Relaxed structures: Rb3BiF6

One point defect at a time was put into Rb3BiF6: Rb vacancy (site 1 of 3); Rb vacancy (site 2 of 3); Rb vacancy (site 3 of 3). The perfect cell has 30 atoms. Its lattice was held, and the atoms relaxed.

Rb3BiF6 (R3), relaxed in HSE06:
{"group": "R3", "cell": {"a": 6.834, "c": 16.907}, "sites": [["Bi", "3a", 0, 0, 0.7216], ["F", "9b", 0.0053, 0.3966, 0.4497], ["F", "9b", 0.1037, 0.7, 0.3034], ["Rb", "3a", 0, 0, 0.002], ["Rb", "3a", 0, 0, 0.2271], ["Rb", "3a", 0, 0, 0.4947]]}

Rb3BiF6 (R3), relaxed in PBEsol:
{"group": "R3", "cell": {"a": 6.76, "c": 16.752}, "sites": [["Bi", "3a", 0, 0, 0.7217], ["F", "9b", 0.0038, 0.3961, 0.4505], ["F", "9b", 0.0995, 0.699, 0.302], ["Rb", "3a", 0, 0, 0.0024], ["Rb", "3a", 0, 0, 0.2271], ["Rb", "3a", 0, 0, 0.4959]]}

Rb3BiF6 (R3), relaxed in r2SCAN+rVV10:
{"group": "R3", "cell": {"a": 6.814, "c": 15.748}, "sites": [["Bi", "3a", 0, 0, 0.7283], ["F", "9b", 0.0632, 0.3415, 0.784], ["F", "9b", 0.1075, 0.6996, 0.3034], ["Rb", "3a", 0, 0, 0.2328], ["Rb", "3a", 0, 0, 0.4877], ["Rb", "3a", 0, 0, 0.9936]]}

A neutral Rb vacancy (site 1 of 3) in Rb3BiF6 (R3), 30-atom cell, spin-polarized, relaxed in HSE06:
29
Lattice="3.4171 -5.9187 0 3.4171 5.9187 0 0 0 16.9066" pbc="T T T"
F 4.64 -3.155 0.268
F 1.782 -2.441 0.268
F 3.829 -0.323 0.268
Rb 3.417 1.973 1.836
Rb 3.417 -1.973 2.91
F 2.093 0.311 3.744
F 5.518 1.657 3.744
F 2.64 3.951 3.744
Bi 0 0 4.735
Rb 3.417 1.973 5.662
F 4.075 -4.375 6.176
F 1.007 -1.342 6.176
F 5.169 -0.202 6.176
Rb 3.417 -1.973 7.524
Rb 0 0 8.603
F 2.696 0.028 9.402
F 5.462 2.32 9.402
F 2.094 3.57 9.402
Bi 3.417 1.973 10.433
Rb 3.417 -1.973 11.436
F 4.458 0.647 11.882
F 1.749 1.734 11.882
F 4.045 3.537 11.882
Rb 0 0 13.161
Rb 3.417 1.973 14.261
F 2.813 -3.58 14.637
F 5.111 -1.693 14.637
F 2.328 -0.646 14.637
Bi 3.417 -1.973 15.911

A neutral Rb vacancy (site 1 of 3) in Rb3BiF6 (R3), 30-atom cell, spin-polarized, relaxed in PBEsol:
29
Lattice="3.3798 -5.854 0 3.3798 5.854 0 0 0 16.7522" pbc="T T T"
F 4.601 -3.141 0.3
F 1.739 -2.414 0.3
F 3.8 -0.299 0.3
Rb 3.38 1.951 1.825
Rb 3.38 -1.951 2.849
F 2.075 0.311 3.697
F 5.453 1.641 3.697
F 2.612 3.902 3.697
Bi 0 0 4.693
Rb 3.38 1.951 5.609
F 4.049 -4.308 6.146
F 1.004 -1.352 6.146
F 5.087 -0.193 6.146
Rb 3.38 -1.951 7.453
Rb 0 0 8.509
F 2.667 0.017 9.301
F 5.411 2.302 9.301
F 2.061 3.535 9.301
Bi 3.38 1.951 10.329
Rb 3.38 -1.951 11.331
F 4.418 0.617 11.788
F 1.705 1.719 11.788
F 4.016 3.518 11.788
Rb 0 0 13.039
Rb 3.38 1.951 14.104
F 2.765 -3.563 14.483
F 5.083 -1.678 14.483
F 2.291 -0.613 14.483
Bi 3.38 -1.951 15.767

A neutral Rb vacancy (site 1 of 3) in Rb3BiF6 (R3), 30-atom cell, spin-polarized, relaxed in r2SCAN:
29
Lattice="3.4146 -5.9143 0 3.4146 5.9143 0 0 0 16.3088" pbc="T T T"
F 4.668 -3.161 0.233
F 1.758 -2.462 0.233
F 3.818 -0.291 0.233
Rb 3.415 1.971 1.812
Rb 3.415 -1.971 2.842
F 2.15 0.316 3.659
F 5.481 1.704 3.659
F 2.613 3.894 3.659
Bi 0 0 4.537
Rb 3.415 1.971 5.599
F 4.065 -4.39 5.983
F 0.995 -1.325 5.983
F 5.184 -0.199 5.983
Rb 3.415 -1.971 7.224
Rb 0 0 8.375
F 2.085 -3.573 9.069
F 5.466 -2.322 9.069
F 2.692 -0.019 9.069
Bi 3.415 1.971 10.015
Rb 3.415 -1.971 11.124
F 4.45 0.664 11.47
F 1.764 1.729 11.47
F 4.03 3.522 11.47
Rb 0 0 12.626
Rb 3.415 1.971 13.821
F 2.82 -3.57 13.997
F 5.096 -1.688 13.997
F 2.328 -0.657 13.997
Bi 3.415 -1.971 15.291

A neutral Rb vacancy (site 1 of 3) in Rb3BiF6 (R3), 30-atom cell, spin-polarized, relaxed in r2SCAN+rVV10:
29
Lattice="3.4068 -5.9007 0 3.4068 5.9007 0 0 0 15.7478" pbc="T T T"
F 4.644 -3.197 0.23
F 1.723 -2.424 0.23
F 3.853 -0.28 0.23
Rb 3.407 1.967 1.789
Rb 3.407 -1.967 2.79
F 2.197 0.301 3.597
F 5.454 1.752 3.597
F 2.569 3.847 3.597
Bi 0 0 4.356
Rb 3.407 1.967 5.554
F 4.067 -4.41 5.803
F 0.961 -1.317 5.803
F 5.193 -0.174 5.803
Rb 3.407 -1.967 6.871
Rb 0 0 8.166
F 2.084 -3.54 8.696
F 5.43 -2.326 8.696
F 2.706 -0.035 8.696
Bi 3.407 1.967 9.61
Rb 3.407 -1.967 10.732
F 4.45 0.668 11.057
F 1.761 1.713 11.057
F 4.01 3.519 11.057
Rb 0 0 12.178
Rb 3.407 1.967 13.392
F 2.796 -3.55 13.456
F 5.083 -1.704 13.456
F 2.341 -0.647 13.456
Bi 3.407 -1.967 14.749

A neutral Rb vacancy (site 2 of 3) in Rb3BiF6 (R3), 30-atom cell, spin-polarized, relaxed in HSE06:
29
Lattice="3.4171 -5.9187 0 3.4171 5.9187 0 0 0 16.9066" pbc="T T T"
F 4.378 -3.538 0.586
F 1.581 -2.023 0.586
F 4.292 -0.358 0.586
Rb 3.417 1.973 1.944
Rb 3.417 -1.973 3.002
F 2.111 0.309 3.883
F 5.511 1.674 3.883
F 2.63 3.936 3.883
Bi 0 0 4.787
Rb 3.417 1.973 5.812
F 4.055 -4.385 6.259
F 1.009 -1.319 6.259
F 5.188 -0.214 6.259
Rb 3.417 -1.973 7.391
Rb 0 0 8.599
F 2.765 0.347 8.984
F 5.152 2.221 8.984
F 2.335 3.351 8.984
Bi 3.417 1.973 10.206
F 4.331 0.549 11.477
F 1.727 1.893 11.477
F 4.193 3.476 11.477
Rb 3.417 -1.973 12.448
Rb 3.417 1.973 14.053
F 2.62 -3.583 14.785
F 5.21 -1.858 14.785
F 2.421 -0.478 14.785
Bi 3.417 -1.973 16.181
Rb 0 0 16.254

A neutral Rb vacancy (site 2 of 3) in Rb3BiF6 (R3), 30-atom cell, spin-polarized, relaxed in PBEsol:
29
Lattice="3.3798 -5.854 0 3.3798 5.854 0 0 0 16.7522" pbc="T T T"
F 4.323 -3.519 0.607
F 1.551 -1.984 0.607
F 4.266 -0.351 0.607
Rb 3.38 1.951 1.917
Rb 3.38 -1.951 2.97
F 2.094 0.321 3.82
F 5.434 1.653 3.82
F 2.611 3.88 3.82
Bi 0 0 4.727
Rb 3.38 1.951 5.763
F 4.02 -4.315 6.206
F 1.013 -1.324 6.206
F 5.107 -0.215 6.206
Rb 3.38 -1.951 7.34
Rb 0 0 8.494
F 2.729 0.315 8.881
F 5.122 2.206 8.881
F 2.288 3.333 8.881
Bi 3.38 1.951 10.12
F 4.301 0.522 11.412
F 1.681 1.868 11.412
F 4.157 3.464 11.412
Rb 3.38 -1.951 12.348
Rb 3.38 1.951 13.885
F 2.587 -3.559 14.645
F 5.168 -1.834 14.645
F 2.384 -0.461 14.645
Bi 3.38 -1.951 16.039
Rb 0 0 16.105

A neutral Rb vacancy (site 2 of 3) in Rb3BiF6 (R3), 30-atom cell, spin-polarized, relaxed in r2SCAN:
29
Lattice="3.4146 -5.9143 0 3.4146 5.9143 0 0 0 16.3088" pbc="T T T"
F 4.417 -3.555 0.539
F 1.542 -2.048 0.539
F 4.285 -0.311 0.539
Rb 3.415 1.971 1.954
Rb 3.415 -1.971 2.898
F 2.185 0.273 3.856
F 5.5 1.756 3.856
F 2.558 3.886 3.856
Bi 0 0 4.633
Rb 3.415 1.971 5.778
F 4.08 -4.437 6.115
F 0.947 -1.315 6.115
F 5.217 -0.163 6.115
Rb 3.415 -1.971 6.983
Rb 0 0 8.464
F 2.824 0.303 8.596
F 5.155 2.294 8.596
F 2.265 3.317 8.596
Bi 3.415 1.971 9.809
F 4.436 0.596 11.073
F 1.713 1.775 11.073
F 4.095 3.543 11.073
Rb 3.415 -1.971 11.849
Rb 3.415 1.971 13.603
F 2.666 -3.582 14.158
F 5.184 -1.814 14.158
F 2.394 -0.518 14.158
Bi 3.415 -1.971 15.56
Rb 0 0 15.621

A neutral Rb vacancy (site 2 of 3) in Rb3BiF6 (R3), 30-atom cell, spin-polarized, relaxed in r2SCAN+rVV10:
29
Lattice="3.4068 -5.9007 0 3.4068 5.9007 0 0 0 15.7478" pbc="T T T"
F 4.593 -3.596 0.28
F 1.403 -2.18 0.28
F 4.224 -0.126 0.28
Rb 3.407 1.967 1.927
Rb 3.407 -1.967 2.67
F 2.229 0.179 3.811
F 5.544 1.841 3.811
F 2.447 3.881 3.811
Bi 0 0 4.553
Rb 3.407 1.967 5.7
F 4.125 -4.478 6.027
F 0.874 -1.333 6.027
F 5.222 -0.09 6.027
Rb 3.407 -1.967 6.649
Rb 0 0 8.426
F 2.89 0.233 8.404
F 5.166 2.386 8.404
F 2.164 3.281 8.404
Bi 3.407 1.967 9.578
F 4.546 0.674 10.808
F 1.717 1.627 10.808
F 3.957 3.6 10.808
Rb 3.407 -1.967 11.153
Rb 3.407 1.967 13.443
F 2.738 -3.538 13.479
F 5.102 -1.761 13.479
F 2.381 -0.602 13.479
Rb 0 0 14.844
Bi 3.407 -1.967 14.877

A neutral Rb vacancy (site 3 of 3) in Rb3BiF6 (R3), 30-atom cell, spin-polarized, relaxed in HSE06:
29
Lattice="3.4171 -5.9187 0 3.4171 5.9187 0 0 0 16.9066" pbc="T T T"
F 4.741 -3.571 0.082
F 1.371 -2.32 0.082
F 4.139 -0.027 0.082
Rb 0 0 0.883
Rb 3.417 1.973 1.96
F 1.666 0.202 3.309
F 5.827 1.342 3.309
F 2.759 4.375 3.309
Rb 3.417 -1.973 3.825
Bi 0 0 4.751
F 4.194 -3.951 5.742
F 1.316 -1.656 5.742
F 4.742 -0.311 5.742
Rb 3.417 1.973 6.576
Rb 3.417 -1.973 7.649
F 3.007 0.323 9.216
F 5.051 2.443 9.216
F 2.193 3.153 9.216
Bi 3.417 1.973 10.481
F 4.508 0.647 11.754
F 1.724 1.691 11.754
F 4.02 3.58 11.754
Rb 3.417 -1.973 12.13
Rb 0 0 13.231
F 2.789 -3.536 14.509
F 5.085 -1.735 14.509
F 2.377 -0.647 14.509
Rb 3.417 1.973 14.956
Bi 3.417 -1.973 15.958

A neutral Rb vacancy (site 3 of 3) in Rb3BiF6 (R3), 30-atom cell, spin-polarized, relaxed in PBEsol:
29
Lattice="3.3798 -5.854 0 3.3798 5.854 0 0 0 16.7522" pbc="T T T"
F 4.699 -3.536 0.097
F 1.348 -2.302 0.097
F 4.092 -0.017 0.097
Rb 0 0 0.888
Rb 3.38 1.951 1.945
F 1.673 0.193 3.251
F 5.756 1.352 3.251
F 2.711 4.308 3.251
Rb 3.38 -1.951 3.789
Bi 0 0 4.705
F 4.148 -3.902 5.701
F 1.307 -1.641 5.701
F 4.685 -0.311 5.701
Rb 3.38 1.951 6.55
Rb 3.38 -1.951 7.573
F 2.961 0.298 9.099
F 5.021 2.415 9.099
F 2.158 3.141 9.099
Bi 3.38 1.951 10.384
F 4.469 0.614 11.669
F 1.677 1.677 11.669
F 3.993 3.563 11.669
Rb 3.38 -1.951 12.046
Rb 0 0 13.113
F 2.743 -3.518 14.362
F 5.055 -1.719 14.362
F 2.341 -0.617 14.362
Rb 3.38 1.951 14.818
Bi 3.38 -1.951 15.821

A neutral Rb vacancy (site 3 of 3) in Rb3BiF6 (R3), 30-atom cell, spin-polarized, relaxed in r2SCAN:
29
Lattice="3.4146 -5.9143 0 3.4146 5.9143 0 0 0 16.3088" pbc="T T T"
F 4.137 0.02 0.08
F 1.363 2.322 0.08
F 4.743 3.573 0.08
Rb 0 0 0.774
Rb 3.415 1.971 1.926
F 1.644 0.198 3.165
F 5.836 1.325 3.165
F 2.764 4.391 3.165
Rb 3.415 -1.971 3.549
Bi 0 0 4.612
F 4.218 -3.894 5.488
F 1.348 -1.706 5.488
F 4.678 -0.315 5.488
Rb 3.415 1.971 6.309
Rb 3.415 -1.971 7.337
F 3.013 0.29 8.918
F 5.071 2.464 8.918
F 2.16 3.16 8.918
Bi 3.415 1.971 10.17
F 4.502 0.658 11.464
F 1.733 1.686 11.464
F 4.008 3.57 11.464
Rb 3.415 -1.971 11.637
Rb 0 0 12.835
F 2.8 -3.521 13.989
F 5.064 -1.729 13.989
F 2.38 -0.665 13.989
Rb 3.415 1.971 14.33
Bi 3.415 -1.971 15.445

A neutral Rb vacancy (site 3 of 3) in Rb3BiF6 (R3), 30-atom cell, spin-polarized, relaxed in r2SCAN+rVV10:
29
Lattice="3.4068 -5.9007 0 3.4068 5.9007 0 0 0 15.7478" pbc="T T T"
F 4.108 0.034 0.14
F 1.383 2.326 0.14
F 4.73 3.54 0.14
Rb 0 0 0.669
Rb 3.407 1.967 1.965
F 1.621 0.174 3.031
F 5.853 1.317 3.031
F 2.747 4.41 3.031
Rb 3.407 -1.967 3.279
Bi 0 0 4.479
F 4.245 -3.848 5.238
F 1.359 -1.752 5.238
F 4.617 -0.301 5.238
Rb 3.407 1.967 6.045
Rb 3.407 -1.967 7.044
F 2.962 0.28 8.604
F 5.09 2.425 8.604
F 2.168 3.196 8.604
Bi 3.407 1.967 9.833
F 4.473 0.647 11.126
F 1.731 1.704 11.126
F 4.017 3.55 11.126
Rb 3.407 -1.967 11.191
Rb 0 0 12.403
F 2.803 -3.519 13.525
F 5.053 -1.713 13.525
F 2.364 -0.668 13.525
Rb 3.407 1.967 13.851
Bi 3.407 -1.967 14.973
